Relaxed structures: LaCuO2

In LaCuO2, every Cu atom was replaced by Ag or Au. Each began in the structure of LaCuO2, and the atoms and the lattice relaxed within its symmetry.

LaCuO2 (P63/mmc), relaxed in OFR2 (VASP):
{"group": "P6_3/mmc", "cell": {"a": 3.824, "c": 11.196}, "sites": [["Cu", "2c", "1/3", "2/3", 0.25], ["La", "2a", 0, 0, 0], ["O", "4f", "1/3", "2/3", 0.0897]]}

LaCuO2 (P63/mmc), relaxed in PBEsol+U (SIESTA):
{"group": "P6_3/mmc", "cell": {"a": 3.825, "c": 11.33}, "sites": [["Cu", "2c", "1/3", "2/3", 0.25], ["La", "2a", 0, 0, 0], ["O", "4f", "1/3", "2/3", 0.0899]]}

LaAgO2 (P63/mmc), relaxed in r2SCAN (our DFT code):
{"group": "P6_3/mmc", "cell": {"a": 3.82, "c": 12.305}, "sites": [["Ag", "2c", "1/3", "2/3", 0.25], ["La", "2a", 0, 0, 0], ["O", "4f", "1/3", "2/3", 0.0843]]}

LaAgO2 (P63/mmc), relaxed in OFR2 (VASP):
{"group": "P6_3/mmc", "cell": {"a": 3.794, "c": 12.167}, "sites": [["Ag", "2c", "1/3", "2/3", 0.25], ["La", "2a", 0, 0, 0], ["O", "4f", "1/3", "2/3", 0.0838]]}

LaAgO2 (P63/mmc), relaxed in PBEsol+U (SIESTA):
{"group": "P6_3/mmc", "cell": {"a": 3.809, "c": 12.233}, "sites": [["Ag", "2c", "1/3", "2/3", 0.25], ["La", "2a", 0, 0, 0], ["O", "4f", "1/3", "2/3", 0.0835]]}

LaAuO2 (P63/mmc), relaxed in r2SCAN (our DFT code):
{"group": "P6_3/mmc", "cell": {"a": 3.882, "c": 11.89}, "sites": [["Au", "2c", "1/3", "2/3", 0.25], ["La", "2a", 0, 0, 0], ["O", "4f", "1/3", "2/3", 0.0817]]}

LaAuO2 (P63/mmc), relaxed in OFR2 (VASP):
{"group": "P6_3/mmc", "cell": {"a": 3.85, "c": 11.817}, "sites": [["Au", "2c", "1/3", "2/3", 0.25], ["La", "2a", 0, 0, 0], ["O", "4f", "1/3", "2/3", 0.0809]]}

LaAuO2 (P63/mmc), relaxed in PBEsol+U (SIESTA):
{"group": "P6_3/mmc", "cell": {"a": 3.858, "c": 11.882}, "sites": [["Au", "2c", "1/3", "2/3", 0.25], ["La", "2a", 0, 0, 0], ["O", "4f", "1/3", "2/3", 0.0811]]}
